Relaxed structures: CuAl4

The amount of Ge in CuAl4 was varied, by putting it in place of one Al atom (next to 8 Al and 4 Cu) in cells of 25, 10 and 5 atoms. In each cell the atoms and the lattice relaxed.

Ge substituting for Al (next to 8 Al and 4 Cu) in CuAl4 (I4/mmm), 5% Ge, relaxed in r2SCAN (VASP):
{"group": "I4", "cell": {"a": 6.271, "c": 18.908}, "sites": [["Al", "2a", 0, 0, 0.3022], ["Al", "2a", 0, 0, 0.6975], ["Al", "2a", 0, 0, 0.9107], ["Al", "8c", 0.0976, 0.2993, 0.5889], ["Al", "8c", 0.0991, 0.3003, 0.8036], ["Al", "8c", 0.1008, 0.2993, 0.4109], ["Al", "8c", 0.1021, 0.3022, 0.1977], ["Cu", "2a", 0, 0, 0.4996], ["Cu", "8c", 0.101, 0.3038, 0.999], ["Ge", "2a", 0, 0, 0.0898]]}

Ge substituting for Al (next to 8 Al and 4 Cu) in CuAl4 (I4/mmm), 5% Ge, relaxed in PBEsol (VASP):
{"group": "I4", "cell": {"a": 6.3, "c": 18.946}, "sites": [["Al", "2a", 0, 0, 0.3023], ["Al", "2a", 0, 0, 0.6972], ["Al", "2a", 0, 0, 0.912], ["Al", "8c", 0.0979, 0.2993, 0.5881], ["Al", "8c", 0.0988, 0.3002, 0.8039], ["Al", "8c", 0.1008, 0.2992, 0.4117], ["Al", "8c", 0.1019, 0.3019, 0.1973], ["Cu", "2a", 0, 0, 0.4996], ["Cu", "8c", 0.101, 0.3044, 0.9991], ["Ge", "2a", 0, 0, 0.0884]]}

Ge substituting for Al (next to 8 Al and 4 Cu) in CuAl4 (I4/mmm), 12.5% Ge, relaxed in r2SCAN (VASP):
10
Lattice="-2.8056 -2.8056 0 2.7914 -2.7914 0 1.4028 1.4028 9.5777" pbc="T T T"
Al -0.007 -2.798 1.707
Ge 0 0 1.712
Al -1.403 -1.403 3.823
Al 1.396 -1.396 3.825
Al -0.007 -2.798 5.828
Al 0 0 5.812
Al -1.403 -1.403 7.842
Al 1.396 -1.396 7.864
Cu -0.007 -2.798 9.528
Cu 0 0 9.524

Ge substituting for Al (next to 8 Al and 4 Cu) in CuAl4 (I4/mmm), 12.5% Ge, relaxed in PBEsol (VASP):
10
Lattice="-2.827 -2.827 0 2.8132 -2.8132 0 1.4135 1.4135 9.5395" pbc="T T T"
Al -0.007 -2.82 1.685
Ge 0 0 1.687
Al -1.413 -1.413 3.79
Al 1.407 -1.407 3.792
Al -0.007 -2.82 5.809
Al 0 0 5.793
Al -1.413 -1.413 7.836
Al 1.407 -1.407 7.854
Cu -0.007 -2.82 9.496
Cu 0 0 9.494

Ge substituting for Al (next to 8 Al and 4 Cu) in CuAl4 (I4/mmm), 25% Ge, relaxed in r2SCAN (VASP):
5
Lattice="0 2.8329 0 -2.8329 0 0 1.4164 -1.4164 9.5345" pbc="T T T"
Ge 0 0 1.747
Al -1.416 1.416 3.823
Al 0 0 5.785
Al -1.416 1.416 7.805
Cu 0 0 9.443

Ge substituting for Al (next to 8 Al and 4 Cu) in CuAl4 (I4/mmm), 25% Ge, relaxed in PBEsol (VASP):
5
Lattice="0 2.8433 0 -2.8433 0 0 1.4217 -1.4217 9.5391" pbc="T T T"
Ge 0 0 1.716
Al -1.422 1.422 3.798
Al 0 0 5.793
Al -1.422 1.422 7.843
Cu 0 0 9.468
